Relaxed structures: Na2TiGeO5

One point defect at a time was put into Na2TiGeO5: O vacancy (1-fold site); Ge vacancy; Ti-on-Ge antisite. The perfect cell has 36 atoms. Its lattice was held, and the atoms relaxed.

Na2TiGeO5 (P4/nmm), relaxed in HSE06 (our DFT code):
{"group": "P4/nmm", "origin": 2, "cell": {"a": 6.641, "c": 5.171}, "sites": [["Ge", "2b", 0.25, 0.75, 0.5], ["Na", "4d", 0, 0, 0], ["O", "2c", 0.25, 0.25, 0.2461], ["O", "8i", 0.0338, 0.75, 0.3066], ["Ti", "2c", 0.25, 0.25, 0.5726]]}

Na2TiGeO5 (P4/nmm), relaxed in r2SCAN+rVV10 (our DFT code):
{"group": "P4/nmm", "origin": 2, "cell": {"a": 6.627, "c": 5.103}, "sites": [["Ge", "2b", 0.25, 0.75, 0.5], ["Na", "4d", 0, 0, 0], ["O", "2c", 0.25, 0.25, 0.2383], ["O", "8i", 0.0339, 0.75, 0.3034], ["Ti", "2c", 0.25, 0.25, 0.5729]]}

A neutral O vacancy (1-fold site) in Na2TiGeO5 (P4/nmm), 36-atom cell, relaxed in HSE06 (our DFT code):
{"group": "I4mm", "cell": {"a": 9.392, "c": 10.343}, "sites": [["Ge", "8c", 0.2493, 0.2493, 0.501], ["Na", "8d", 0, 0.245, 0.2456], ["Na", "8d", 0, 0.2654, 0.7602], ["O", "2a", 0, 0, 0.1248], ["O", "4b", 0, 0.5, 0.3729], ["O", "8c", 0.1423, 0.1423, 0.9037], ["O", "8c", 0.1439, 0.1439, 0.4008], ["O", "16e", 0.1413, 0.3582, 0.0972], ["Ti", "2a", 0, 0, 0.4428], ["Ti", "2a", 0, 0, 0.9618], ["Ti", "4b", 0, 0.5, 0.0367]]}

A neutral O vacancy (1-fold site) in Na2TiGeO5 (P4/nmm), 36-atom cell, relaxed in PBEsol (VASP):
{"group": "I4mm", "cell": {"a": 9.399, "c": 10.34}, "sites": [["Ge", "8c", 0.2489, 0.2489, 0.5015], ["Na", "8d", 0, 0.2461, 0.2455], ["Na", "8d", 0, 0.2645, 0.7599], ["O", "2a", 0, 0, 0.1267], ["O", "4b", 0, 0.5, 0.3705], ["O", "8c", 0.1424, 0.1424, 0.4002], ["O", "8c", 0.1425, 0.1425, 0.903], ["O", "16e", 0.1412, 0.3588, 0.0982], ["Ti", "2a", 0, 0, 0.4433], ["Ti", "2a", 0, 0, 0.9615], ["Ti", "4b", 0, 0.5, 0.0364]]}

A neutral O vacancy (1-fold site) in Na2TiGeO5 (P4/nmm), 36-atom cell, relaxed in r2SCAN (our DFT code):
{"group": "I4mm", "cell": {"a": 9.394, "c": 10.285}, "sites": [["Ge", "8c", 0.2491, 0.2491, 0.5012], ["Na", "8d", 0, 0.246, 0.2458], ["Na", "8d", 0, 0.265, 0.7601], ["O", "2a", 0, 0, 0.1275], ["O", "4b", 0, 0.5, 0.3702], ["O", "8c", 0.1426, 0.1426, 0.903], ["O", "8c", 0.1434, 0.1434, 0.4], ["O", "16e", 0.1415, 0.3583, 0.0981], ["Ti", "2a", 0, 0, 0.4436], ["Ti", "2a", 0, 0, 0.9618], ["Ti", "4b", 0, 0.5, 0.0366]]}

A neutral O vacancy (1-fold site) in Na2TiGeO5 (P4/nmm), 36-atom cell, relaxed in r2SCAN+rVV10 (our DFT code):
{"group": "I4mm", "cell": {"a": 9.372, "c": 10.207}, "sites": [["Ge", "8c", 0.2491, 0.2491, 0.5013], ["Na", "8d", 0, 0.2464, 0.2461], ["Na", "8d", 0, 0.2646, 0.7598], ["O", "2a", 0, 0, 0.1289], ["O", "4b", 0, 0.5, 0.3688], ["O", "8c", 0.1425, 0.1425, 0.9024], ["O", "8c", 0.1433, 0.1433, 0.3994], ["O", "16e", 0.1414, 0.3583, 0.0987], ["Ti", "2a", 0, 0, 0.4441], ["Ti", "2a", 0, 0, 0.9618], ["Ti", "4b", 0, 0.5, 0.0366]]}

A neutral Ge vacancy in Na2TiGeO5 (P4/nmm), 36-atom cell, spin-polarized, relaxed in HSE06 (our DFT code):
{"group": "I-42m", "cell": {"a": 9.392, "c": 10.343}, "sites": [["Ge", "2b", 0, 0, 0.5], ["Ge", "4c", 0, 0.5, 0], ["Na", "16j", 0.0074, 0.2431, 0.24], ["O", "8i", 0.1065, 0.1065, 0.9451], ["O", "8i", 0.1076, 0.1076, 0.4022], ["O", "8i", 0.2354, 0.2354, 0.639], ["O", "16j", 0.1083, 0.3879, 0.9062], ["Ti", "8i", 0.2469, 0.2469, 0.4755]]}

A neutral Ge vacancy in Na2TiGeO5 (P4/nmm), 36-atom cell, spin-polarized, relaxed in PBEsol (VASP):
{"group": "I-42m", "cell": {"a": 9.399, "c": 10.34}, "sites": [["Ge", "2b", 0, 0, 0.5], ["Ge", "4c", 0, 0.5, 0], ["Na", "16j", 0.0068, 0.2422, 0.239], ["O", "8i", 0.1075, 0.1075, 0.4004], ["O", "8i", 0.11, 0.11, 0.942], ["O", "8i", 0.2357, 0.2357, 0.6412], ["O", "16j", 0.109, 0.3884, 0.9049], ["Ti", "8i", 0.2463, 0.2463, 0.4754]]}

A neutral Ge vacancy in Na2TiGeO5 (P4/nmm), 36-atom cell, spin-polarized, relaxed in r2SCAN (our DFT code):
{"group": "I-42m", "cell": {"a": 9.394, "c": 10.285}, "sites": [["Ge", "2b", 0, 0, 0.5], ["Ge", "4c", 0, 0.5, 0], ["Na", "16j", 0.0071, 0.2426, 0.2393], ["O", "8i", 0.1071, 0.1071, 0.4008], ["O", "8i", 0.1086, 0.1086, 0.941], ["O", "8i", 0.2359, 0.2359, 0.6411], ["O", "16j", 0.1085, 0.3888, 0.9049], ["Ti", "8i", 0.2463, 0.2463, 0.475]]}

A neutral Ge vacancy in Na2TiGeO5 (P4/nmm), 36-atom cell, spin-polarized, relaxed in r2SCAN+rVV10 (our DFT code):
{"group": "I-42m", "cell": {"a": 9.372, "c": 10.207}, "sites": [["Ge", "2b", 0, 0, 0.5], ["Ge", "4c", 0, 0.5, 0], ["Na", "16j", 0.0075, 0.2421, 0.2387], ["O", "8i", 0.1073, 0.1073, 0.4001], ["O", "8i", 0.1078, 0.1078, 0.9418], ["O", "8i", 0.2355, 0.2355, 0.6424], ["O", "16j", 0.1086, 0.3886, 0.9043], ["Ti", "8i", 0.2464, 0.2464, 0.475]]}

A neutral Ti-on-Ge antisite in Na2TiGeO5 (P4/nmm), 36-atom cell, relaxed in HSE06 (our DFT code):
{"group": "I-42m", "cell": {"a": 9.392, "c": 10.343}, "sites": [["Ge", "2b", 0, 0, 0.5], ["Ge", "4c", 0, 0.5, 0], ["Na", "16j", 0.0031, 0.2515, 0.748], ["O", "8i", 0.1074, 0.1074, 0.4022], ["O", "8i", 0.1116, 0.1116, 0.901], ["O", "8i", 0.2497, 0.2497, 0.6263], ["O", "16j", 0.1073, 0.3916, 0.4031], ["Ti", "2a", 0, 0, 0], ["Ti", "8i", 0.2486, 0.2486, 0.4626]]}

A neutral Ti-on-Ge antisite in Na2TiGeO5 (P4/nmm), 36-atom cell, relaxed in PBEsol (VASP):
{"group": "I-42m", "cell": {"a": 9.399, "c": 10.34}, "sites": [["Ge", "2b", 0, 0, 0.5], ["Ge", "4c", 0, 0.5, 0], ["Na", "16j", 0.0023, 0.2514, 0.7486], ["O", "8i", 0.1077, 0.1077, 0.4013], ["O", "8i", 0.1119, 0.1119, 0.9004], ["O", "8i", 0.2499, 0.2499, 0.6285], ["O", "16j", 0.1077, 0.3914, 0.4022], ["Ti", "2a", 0, 0, 0], ["Ti", "8i", 0.2486, 0.2486, 0.4628]]}

A neutral Ti-on-Ge antisite in Na2TiGeO5 (P4/nmm), 36-atom cell, relaxed in r2SCAN (our DFT code):
{"group": "I-42m", "cell": {"a": 9.394, "c": 10.285}, "sites": [["Ge", "2b", 0, 0, 0.5], ["Ge", "4c", 0, 0.5, 0], ["Na", "16j", 0.0026, 0.2515, 0.7484], ["O", "8i", 0.1072, 0.1072, 0.4013], ["O", "8i", 0.1118, 0.1118, 0.8998], ["O", "8i", 0.25, 0.25, 0.6288], ["O", "16j", 0.1072, 0.3917, 0.4022], ["Ti", "2a", 0, 0, 0], ["Ti", "8i", 0.2486, 0.2486, 0.4626]]}

A neutral Ti-on-Ge antisite in Na2TiGeO5 (P4/nmm), 36-atom cell, relaxed in r2SCAN+rVV10 (our DFT code):
{"group": "I-42m", "cell": {"a": 9.372, "c": 10.207}, "sites": [["Ge", "2b", 0, 0, 0.5], ["Ge", "4c", 0, 0.5, 0], ["Na", "16j", 0.0025, 0.2515, 0.7484], ["O", "8i", 0.1073, 0.1073, 0.4006], ["O", "8i", 0.1119, 0.1119, 0.8991], ["O", "8i", 0.25, 0.25, 0.1302], ["O", "16j", 0.1073, 0.3917, 0.4016], ["Ti", "2a", 0, 0, 0], ["Ti", "8i", 0.2486, 0.2486, 0.4626]]}
